Crystal record: NbRuRhCo (Pmmm)

The starting structure is that of NbRu3 (Pm-3m), with 1/3 of the Ru replaced by Co and 1/3 of the Ru replaced by Rh in one ordered arrangement.

Structure relaxed by PBEsol in the program Quantum ESPRESSO. Also run on that structure: r2SCAN (VASP). Relaxed separately: the machine-learned potential PET-OMat-S.

Computing times, on virtual CPUs of a shared server
Method | k-points | One run
PBEsol (Quantum ESPRESSO) | 10×10×10 | 92 s on 8 CPUs
r2SCAN (VASP) | 10×10×10 | not given
PET-OMat-S | n/a | under 1 s on 1 CPU
One run is the wall time to compute the 4-atom cell from scratch, at fixed geometry with those k-points, plus any analysis of its bands, orbitals and charges, which differs between methods.

The density of states is a broadened average over interpolated bands, and can be 20% or more from the value at the Fermi level itself. The properties listed below are for a state with no moment on Co. The Fermi velocity is from interpolated bands, which at times puts it 10 to 20% too low.

The crystal is orthorhombic (Pmmm). Its primitive cell in fractional coordinates:
a, b, c = 3.765, 3.812, 3.729 Å; α, β, γ = 90°, 90°, 90°
Co 0.5 0.5 0
Nb 0 0 0
Ru 0.5 0 0.5
Rh 0 0.5 0.5

Property | Method and value
Formation energy (eV/atom) | PBEsol gives −0.271, PET-OMat-S gives −0.242
Volume per atom (Å³) | PBEsol gives 13.38, PET-OMat-S gives 13.97
Bulk modulus (GPa) | PET-OMat-S gives 233
Density of states at E_F (states/eV per atom) | PBEsol gives 0.89, r2SCAN gives 0.81
Mean Fermi velocity (10⁵ m/s) | PBEsol gives 4.0, r2SCAN gives 4.3

It has no band gap in PBEsol, and the states at the Fermi level are mainly Co d and Ru d.

At 0 K, PET-OMat-S finds no imaginary vibration in a supercell of 32 atoms.